Relaxed structures: BaSrF2ClI

The amount of Te in BaSrF2ClI was varied, by putting it in place of one Cl atom (9-fold site) in cells of 48 and 24 atoms. In each cell the atoms and the lattice relaxed.

BaSrF2ClI (Pm), relaxed in PBEsol:
{"group": "Pm", "cell": {"a": 7.998, "b": 4.269, "c": 8.561, "beta": 90.05}, "sites": [["Ba", "1a", 0.7992, 0, 0.0013], ["Ba", "1b", 0.1727, 0.5, 0.2532], ["Cl", "1b", 0.6808, 0.5, 0.2606], ["Cl", "1b", 0.6972, 0.5, 0.7402], ["F", "1a", 0.9896, 0, 0.2599], ["F", "1a", 0.9931, 0, 0.7402], ["F", "1b", 0.9894, 0.5, 0.502], ["F", "1b", 0.9948, 0.5, 0.9965], ["I", "1a", 0.3603, 0, 0.9839], ["I", "1a", 0.3709, 0, 0.5161], ["Sr", "1a", 0.8131, 0, 0.4994], ["Sr", "1b", 0.1389, 0.5, 0.7466]]}

Te substituting for Cl (9-fold site) in BaSrF2ClI (Pm), 12.5% Te, spin-polarized, relaxed in PBEsol:
48
Lattice="-8.5716 8.0552 0.0353 8.5716 8.0552 0.0353 0 8.0189 -8.5614" pbc="T T T"
Ba -4.3 14.475 -8.529
F -2.15 16.033 -8.507
F 6.436 16.033 -8.507
F -6.429 16.053 -8.488
Ba 0.014 22.53 -8.493
I -0.037 10.897 -8.446
F 2.143 15.973 -8.45
I -4.249 18.952 -8.411
I 0.012 18.973 -8.402
I 4.274 18.973 -8.402
Sr -2.153 9.123 -6.399
Sr 2.143 9.157 -6.396
Sr -2.133 17.179 -6.364
Sr 2.143 17.234 -6.351
F 0.008 7.989 -6.335
Cl -6.429 13.66 -6.296
Cl -2.175 13.688 -6.289
Cl 6.461 13.688 -6.289
F -4.294 16.044 -6.3
F 0.016 16.034 -6.295
F 4.27 16.034 -6.295
Te 2.143 13.296 -6.219
I -4.272 11.022 -4.403
I 0.014 10.993 -4.387
I 4.272 10.993 -4.387
I -0.014 19.077 -4.368
Sr 0.008 6.547 -4.278
F -2.122 7.976 -4.279
F 2.143 7.958 -4.297
F 2.143 16.057 -4.251
Sr -4.294 14.603 -4.243
Sr -0.048 14.641 -4.17
Sr 4.334 14.641 -4.17
F -2.164 16.031 -4.244
Cl -2.164 5.484 -2.223
Cl 2.143 5.515 -2.24
F -4.274 7.997 -2.172
F -0.01 7.953 -2.213
F 4.296 7.953 -2.213
Cl -2.121 13.539 -2.188
Ba -6.429 9.44 -2.142
Ba -2.134 9.442 -2.141
Ba 2.143 9.36 -2.12
Ba 6.42 9.442 -2.141
Cl 2.143 13.61 -2.121
F -0.011 16.052 -2.137
Ba -0.055 6.418 -0.019
Ba 4.341 6.418 -0.019

Te substituting for Cl (9-fold site) in BaSrF2ClI (Pm), 25% Te, spin-polarized, relaxed in PBEsol:
24
Lattice="8.6015 0 0 -4.3008 -8.1381 -0.0724 -4.3008 -0.0747 -8.6206" pbc="T T T"
I -4.282 -5.305 -8.597
I -0.019 -5.305 -8.597
F -2.15 -0.1 -8.605
F 2.15 -0.179 -8.546
Sr -6.451 -7.114 -6.539
Sr -2.15 -7.043 -6.531
Cl -2.15 -2.427 -6.36
F 0.02 -0.095 -6.391
F 4.281 -0.095 -6.391
Te 2.15 -2.847 -6.307
I -4.311 -5.195 -4.511
I 0.01 -5.195 -4.511
Sr -0.043 -1.484 -4.269
Sr 4.344 -1.484 -4.269
F -2.15 -0.07 -4.326
F 2.15 -0.065 -4.345
Ba -2.15 -6.768 -2.263
Cl -2.15 -2.544 -2.276
Ba 2.15 -6.796 -2.229
Cl 2.15 -2.539 -2.242
F 0.002 -0.077 -2.224
F 4.299 -0.077 -2.224
Ba 0.047 -1.636 -0.046
Ba 4.253 -1.636 -0.046
